Relaxed structures: Mg3Ga

In Mg3Ga, every Mg atom was replaced by Al, Ag or In. Each began in the structure of Mg3Ga, and the atoms and the lattice relaxed within its symmetry.

Mg3Ga (Pm-3m), relaxed in optPBE-vdW (VASP):
{"group": "Pm-3m", "cell": {"a": 4.355}, "sites": [["Ga", "1b", 0.5, 0.5, 0.5], ["Mg", "3d", 0, 0, 0.5]]}

Mg3Ga (Pm-3m), relaxed in SCAN (VASP):
{"group": "Pm-3m", "cell": {"a": 4.312}, "sites": [["Ga", "1b", 0.5, 0.5, 0.5], ["Mg", "3d", 0, 0, 0.5]]}

Al3Ga (Pm-3m), relaxed in optPBE-vdW (VASP):
{"group": "Pm-3m", "cell": {"a": 4.094}, "sites": [["Al", "3d", 0, 0, 0.5], ["Ga", "1b", 0.5, 0.5, 0.5]]}

Al3Ga (Pm-3m), relaxed in LDA (Quantum ESPRESSO):
{"group": "Pm-3m", "cell": {"a": 3.995}, "sites": [["Al", "3d", 0, 0, 0.5], ["Ga", "1b", 0.5, 0.5, 0.5]]}

Al3Ga (Pm-3m), relaxed in SCAN (VASP):
{"group": "Pm-3m", "cell": {"a": 4.027}, "sites": [["Al", "3d", 0, 0, 0.5], ["Ga", "1b", 0.5, 0.5, 0.5]]}

Ag3Ga (Pm-3m), relaxed in LDA (Quantum ESPRESSO):
{"group": "Pm-3m", "cell": {"a": 3.983}, "sites": [["Ag", "3d", 0, 0, 0.5], ["Ga", "1b", 0.5, 0.5, 0.5]]}

Ag3Ga (Pm-3m), relaxed in SCAN (VASP):
{"group": "Pm-3m", "cell": {"a": 4.054}, "sites": [["Ag", "3d", 0, 0, 0.5], ["Ga", "1b", 0.5, 0.5, 0.5]]}

In3Ga (Pm-3m), relaxed in r2SCAN (VASP):
{"group": "Pm-3m", "cell": {"a": 4.601}, "sites": [["Ga", "1b", 0.5, 0.5, 0.5], ["In", "3d", 0, 0, 0.5]]}

In3Ga (Pm-3m), relaxed in optPBE-vdW (VASP):
{"group": "Pm-3m", "cell": {"a": 4.724}, "sites": [["Ga", "1b", 0.5, 0.5, 0.5], ["In", "3d", 0, 0, 0.5]]}

In3Ga (Pm-3m), relaxed in LDA (Quantum ESPRESSO):
{"group": "Pm-3m", "cell": {"a": 4.501}, "sites": [["Ga", "1b", 0.5, 0.5, 0.5], ["In", "3d", 0, 0, 0.5]]}

In3Ga (Pm-3m), relaxed in SCAN (VASP):
{"group": "Pm-3m", "cell": {"a": 4.583}, "sites": [["Ga", "1b", 0.5, 0.5, 0.5], ["In", "3d", 0, 0, 0.5]]}

In3Ga (Pm-3m), held on the lattice of Mg3Ga, relaxed in r2SCAN (VASP):
{"group": "Pm-3m", "cell": {"a": 4.305}, "sites": [["Ga", "1b", 0.5, 0.5, 0.5], ["In", "3d", 0, 0, 0.5]]}

In3Ga (Pm-3m), held on the lattice of Mg3Ga, relaxed in PBEsol (VASP):
{"group": "Pm-3m", "cell": {"a": 4.31}, "sites": [["Ga", "1b", 0.5, 0.5, 0.5], ["In", "3d", 0, 0, 0.5]]}

In3Ga (Pm-3m), held on the lattice of Mg3Ga, relaxed in optPBE-vdW (VASP):
{"group": "Pm-3m", "cell": {"a": 4.356}, "sites": [["Ga", "1b", 0.5, 0.5, 0.5], ["In", "3d", 0, 0, 0.5]]}

In3Ga (Pm-3m), held on the lattice of Mg3Ga, relaxed in LDA (Quantum ESPRESSO):
{"group": "Pm-3m", "cell": {"a": 4.249}, "sites": [["Ga", "1b", 0.5, 0.5, 0.5], ["In", "3d", 0, 0, 0.5]]}

In3Ga (Pm-3m), held on the lattice of Mg3Ga, relaxed in SCAN (VASP):
{"group": "Pm-3m", "cell": {"a": 4.312}, "sites": [["Ga", "1b", 0.5, 0.5, 0.5], ["In", "3d", 0, 0, 0.5]]}
